Nb2V2N5 (Cm)

Nb2V2N5 was modelled from Nb4N5 (I4/m) by replacing 50% of the Nb by V in an ordered pattern.

VASP relaxed the cell in r2SCAN, with PBE PAW potentials (N, V_sv, Nb_sv), a 520 eV cutoff, Gaussian smearing of 0.1 eV. A copy was also relaxed with PBEsol (VASP) and the machine-learned potential PET-MAD-S 1.6.

Computing times, on virtual CPUs of a shared Intel Xeon server
Method | k-points | One run
r2SCAN (VASP) | 8×8×8 | not given
r2SCAN (GPAW) | 8×8×8 | 11 min on 8 CPUs
PBEsol (VASP) | 8×8×8 | not given
SCAN (VASP) | 8×8×8 | not given
TASK (VASP) | 8×8×8 | not given
PET-MAD-S 1.6 | n/a | under 1 s on 1 CPU
PBEsol+DMFT (w2dynamics) | 10×10×10 | not given
One run is the wall time to compute the 9-atom cell from scratch, at fixed geometry with those k-points, plus any analysis of its bands, orbitals and charges, which differs between methods. DMFT's k-points and times are for primitive cells, which can have fewer atoms, and one run covers its bands and all the iterations of its loop.

The density of states is a broadened average over interpolated bands, and can be 20% or more from the value at the Fermi level itself.

The crystal is monoclinic (Cm). Its primitive cell in extended XYZ format, in Å:
9
Lattice="-3.3488 3.3715 2.0744 3.3488 -3.3715 2.0744 3.3167 3.3394 -2.0744" pbc="T T T"
N 0.042 0.005 0
N 3.932 1.239 0
N -0.671 2.054 2.074
N 1.289 2.69 0
N 2.083 0.649 2.074
V 1.871 0.568 0
V 0.681 4.906 0
Nb 1.451 2.592 2.074
Nb 2.59 -1.345 2.074

Formation energy (eV/atom): r2SCAN gives −1.197, PBEsol gives −1.175, PET-MAD-S 1.6 gives −1.182
Volume per atom (Å³): r2SCAN gives 10.31, PBEsol gives 10.06, PET-MAD-S 1.6 gives 10.32
Bulk modulus (GPa): PET-MAD-S 1.6 gives 224
Density of states within 0.4 eV of E_F (states/eV per atom): r2SCAN gives 0.40, PBEsol gives 0.44

It has no band gap in r2SCAN, and the states at the Fermi level are mainly V d. Dynamical mean-field theory (PBEsol+DMFT in w2dynamics; U = 3.1 eV and J = 0.48 eV on Nb d; U = 5.8 eV and J = 0.64 eV on V d; a static U of 6 eV on N p) describes the paramagnet at 600 K. Such results depend on U and J, and some true Mott insulators stay metals. The paramagnet is a Fermi liquid. It has a mass enhancement of 1.4 and no large unscreened d moment.

At 0 K, PET-MAD-S 1.6 finds no imaginary vibration in a supercell of 72 atoms. Its r2SCAN energy of mixing from Nb4N5 and V4N5 in the I4/m structure is +24 meV/atom.